Monoclinic In2PAs from first principles

The starting structure is that of InP (F-43m), with 1/2 of the P replaced by As in one ordered arrangement.

GPAW relaxed the cell in PBEsol, with GPAW's PBE PAW data sets, plane waves to 550 eV, Gaussian smearing of 0.02 eV. That geometry also served for the hybrid HSEsol (VASP) and TPSS (VASP). A copy was also relaxed with the machine-learned potential PET-OMAD-S.

Computing times, on virtual CPUs of a shared server
Method | k-points | One run
PBEsol (GPAW) | 4×6×3 | 2.8 min on 4 CPUs
TPSS (VASP) | 4×6×3 | not given
HSEsol (VASP) | 2×4×2 | not given
PET-OMAD-S | n/a | under 1 s on 1 CPU
One run is the wall time to compute the 12-atom cell from scratch, at fixed geometry with those k-points, plus any analysis of its bands, orbitals and charges, which differs between methods.

The formation energy's elemental references include orthorhombic P.

The crystal is monoclinic (Pm). Its primitive cell in extended XYZ format, in Å:
12
Lattice="7.3087 0 0.0036 0 4.2254 0 0.0051 0 10.344" pbc="T T T"
P 3.652 2.113 2.625
P 2.448 0 6.011
P 6.085 2.113 6.043
As 1.239 2.113 9.442
As 0.004 0 2.611
As 4.861 0 9.479
In 0.005 0 10.338
In 6.048 2.113 3.495
In 4.869 0 6.854
In 3.655 2.113 0.076
In 2.482 0 3.468
In 1.228 2.113 6.813

Property | Method and value
Band gap (eV) | PBEsol gives 0.05, HSEsol gives 0.80, TPSS gives 0.25
Formation energy (eV/atom) | PBEsol gives −0.207, PET-OMAD-S gives −0.196
Volume per atom (Å³) | PBEsol gives 26.62, PET-OMAD-S gives 26.79
Bulk modulus (GPa) | PET-OMAD-S gives 59

The PBEsol gap is so narrow that the bands may be crossed or inverted.

A sample of this composition has been made, with a cell that fits F-43m (quoted by Kekelidze et al., 2022).

At 0 K, PET-OMAD-S finds no imaginary vibration in a supercell of 24 atoms.